Computed properties of PdNi4S8 (F-43m)

The starting structure is a calculated one from the Alexandria database (agm006093139).

How was it computed?
The geometry is from r2SCAN (our DFT code, 500 eV cutoff) under symmetry constraints. Single-point runs followed with the hybrid HSE06 (our DFT code). Values from PBEsol (our DFT code) follow a separate relaxation.

Computing times, on virtual CPUs of a shared AMD EPYC server
Method | k-points | One run
r2SCAN (our DFT code) | 6×6×6 | 50 s on 1 CPU
r2SCAN (VASP) | 6×6×6 | not given
PBEsol (our DFT code) | 6×6×6 | 30 s on 1 CPU
TASK (VASP) | 6×6×6 | not given
r2SCAN+rVV10 (our DFT code) | 6×6×6 | 38 s on 1 CPU
HSE06 (our DFT code) | 6×6×6 | 3.1 min on 8 CPUs
PBEsol+DMFT (w2dynamics) | 6×6×6 | not given
One run is the wall time to compute the 13-atom cell from scratch, at fixed geometry with those k-points, plus any analysis of its bands, orbitals and charges, which differs between methods. DMFT's k-points and times are for primitive cells, which can have fewer atoms, and one run covers its bands and all the iterations of its loop.

The properties listed below are for a state with no moment on Ni. The formation energy's elemental references include the S8 molecule. HSE06 tends to make a metal's bands too wide and its moments too large, so a GGA is often nearer to measurement. The density of states is a broadened average over interpolated bands, and can be 20% or more from the value at the Fermi level itself.

Where are the atoms?
The crystal is cubic (F-43m). Its primitive cell in fractional coordinates:
a, b, c = 6.746, 6.746, 6.746 Å; α, β, γ = 60°, 60°, 60°
S 0.8605 0.4185 0.8605
S 0.8605 0.8605 0.4185
S 0.8605 0.8605 0.8605
S 0.4185 0.8605 0.8605
S 0.387 0.8391 0.387
S 0.387 0.387 0.8391
S 0.387 0.387 0.387
S 0.8391 0.387 0.387
Ni 0.6229 0.1313 0.6229
Ni 0.6229 0.6229 0.1313
Ni 0.6229 0.6229 0.6229
Ni 0.1313 0.6229 0.6229
Pd 0 0 0

What is known of its stability?
At 0 K, PBEsol finds no imaginary vibration at the zone centre.

What does the calculation predict?
Formation energy (eV/atom): r2SCAN gives −0.387, PBEsol gives −0.372
Volume per atom (Å³): r2SCAN gives 16.70, PBEsol gives 16.21
Bulk modulus (GPa): PBEsol gives 86
Density of states within 0.4 eV of E_F (states/eV per atom): r2SCAN gives 0.43, HSE06 gives 0.21, PBEsol gives 0.49

It has no band gap in r2SCAN, and the states at the Fermi level are mainly S p and Ni d. It has none in HSE06 either. Dynamical mean-field theory (PBEsol+DMFT in w2dynamics; U = 8.5 eV and J = 0.93 eV on Ni d; U = 5.1 eV and J = 0.7 eV on Pd d; a static U of 3 eV on S p) describes the paramagnet at 600 K. Such results depend on U and J, and some true Mott insulators stay metals. The paramagnet is a Fermi liquid. It has a mass enhancement of 1.1 and no large unscreened d moment.